Crystal record: SrGaNbO5 (C2/c)

SrGaNbO5 was derived from SrGaTaO5 (C2/c) by replacing Ta by Nb.

Method
We optimised the atoms and lattice with plane-wave HSE06 in VASP, keeping the symmetry. For comparison we relaxed it with r2SCAN (VASP) and the machine-learned potential SevenNet-0.

Computing times, on virtual CPUs of a shared Intel Xeon server
Method | k-points | One run
HSE06 (VASP) | 2×2×2 | 6.7 min on 12 CPUs
r2SCAN (VASP) | 5×5×4 | 4.2 min on 6 CPUs
mBJ (VASP) | 5×5×4 | 36 min on 2 CPUs
DD-RSH-CAM (VASP) | 3×3×2 | 7.7 min on 16 CPUs
HSE06+BSE (VASP) | 5×5×3 | 17 min on 16 CPUs
SevenNet-0 | n/a | under 1 s on 1 CPU
One run is the wall time to compute the 16-atom cell from scratch, at fixed geometry with those k-points, plus any analysis of its bands, orbitals and charges, which differs between methods. One run of DD-RSH-CAM (VASP) leaves out the run for its permittivity. Semilocal runs correct the energies, forces and stresses of HSE06 (VASP) for a coarse k-mesh, and a single run's time leaves them out. The time of a method with +BSE in its name includes its semilocal bands and screening, but not the run whose gap it borrows.

Optical values are for the mean permittivity over polarisations, from direct transitions, broadened by 0.1 eV or more, and lack excitons, local fields and phonons. They have a k-mesh of their own (8×8×6), which can leave them a few per cent off. For HSE06 they come from its own bands, often on a coarser mesh. The onset of absorption is not the band gap. In tests on known crystals, it was typically 23% too low in PBEsol and 8% too low in r2SCAN, but 9% too high with the hybrid HSE06. In tests on transparent crystals, the index at 589 nm was typically 11% too high in PBEsol and 6% too high in r2SCAN, and 3 or 4% off with the hybrid HSE06. The HSE06 k-mesh is coarse, which can put its gap about 0.1 eV off.

Structure
{"space_group": "C2/c (No. 15)", "abc_angstrom": [6.947, 9.234, 7.491], "angles": [90, 114.48, 90], "sites": [["O", "4e", 0, 0.0592, 0.75], ["O", "8f", 0.0933, 0.2013, 0.0983], ["O", "8f", 0.2974, 0.0588, 0.5911], ["Ga", "4e", 0, 0.3136, 0.25], ["Sr", "4e", 0, 0.6717, 0.25], ["Nb", "4a", 0, 0, 0]]}

Sr has 7 O at 2.48 to 2.68 Å; Nb has 6 O at 1.95 to 2.01 Å; Ga has 4 O at 1.84 Å.

Properties
Property | HSE06 | r2SCAN | SevenNet-0
Band gap (eV) | 4.64 | 3.50 | n/a
Formation energy (eV/atom) | −2.750 | −2.885 | −2.578
Volume per atom (Å³) | 13.67 | 13.71 | 14.23
Onset of strong absorption (10 per μm), in eV | 5.37 | 4.23 | n/a
Reflectance at 589 nm (%) | 10.4 | 13.3 | n/a
Refractive index at 589 nm | 1.95 | 2.15 | n/a

In HSE06 the gap is indirect; the conduction edge is mainly Nb d. The hybrid DD-RSH-CAM in the program VASP disagrees on the band gap, giving 5.89 eV. Excitons were added by the Bethe-Salpeter equation (HSE06+BSE, in VASP), on PBEsol bands moved rigidly to the gap of HSE06. In tests, such excitons' binding energies lay up to 35% above those of published calculations. The ions are held still. In a polar crystal their screening weakens the real binding, at times severalfold if it is well under 1 eV. The equation's k-mesh and limited bands can put its refractive index 5% off, or 10% near the absorption edge. HSE06's gap is often 1 to 3 eV too narrow in a wide-gap crystal, and about 1 eV in a thin film, which puts the excitons too low by as much, and an index up to 15% too high. In HSE06+BSE, the lowest direct exciton's binding energy is 0.80 eV and the mean refractive index at 589 nm is 2.18. The binding energy counts from the smallest direct gap, and that exciton is dark or weak.

Stability
At 0 K, SevenNet-0 finds it unstable, with imaginary vibration at the zone centre (down to 44i cm⁻¹).